Relaxed structures: VP

Films of VP with (10-10) faces were cut to different thicknesses. Each has the bulk's composition, and bare surfaces. The in-plane lattice was held at the bulk's, and all atoms relaxed.

The (10-10) surface of VP (P63/mmc), 5.4 Å film, relaxed in PBEsol (VASP):
8
Lattice="3.0847 0 0 0 6.254 0 0 0 17.4663" pbc="T T F"
P 0 1.563 6.429
V 1.542 0.125 7.515
V 1.542 3.002 7.515
P 0 4.69 8.132
P 1.542 1.563 9.334
V 0 3.252 9.951
V 0 6.129 9.951
P 1.542 4.69 11.037

The (10-10) surface of VP (P63/mmc), 8.0 Å film, relaxed in PBEsol (VASP):
12
Lattice="3.0847 0 0 0 6.254 0 0 0 20.1461" pbc="T T F"
P 0 1.563 6.493
V 1.542 0.073 7.489
V 1.542 3.054 7.489
P 0 4.69 8.224
P 1.542 1.563 9.213
V 0 0 10.073
V 0 3.127 10.073
P 1.542 4.69 10.933
P 0 1.563 11.922
V 1.542 3.2 12.657
V 1.542 6.181 12.657
P 0 4.69 13.653

The (10-10) surface of VP (P63/mmc), 10.7 Å film, relaxed in PBEsol (VASP):
16
Lattice="3.0847 0 0 0 6.254 0 0 0 22.8259" pbc="T T F"
P 0 1.563 6.503
V 1.542 0.075 7.491
V 1.542 3.052 7.491
P 0 4.69 8.225
P 1.542 1.563 9.224
V 0 3.148 10.084
V 0 6.233 10.084
P 1.542 4.69 10.982
P 0 1.563 11.844
V 1.542 0.021 12.742
V 1.542 3.106 12.742
P 0 4.69 13.602
P 1.542 1.563 14.6
V 0 3.202 15.334
V 0 6.179 15.334
P 1.542 4.69 16.323
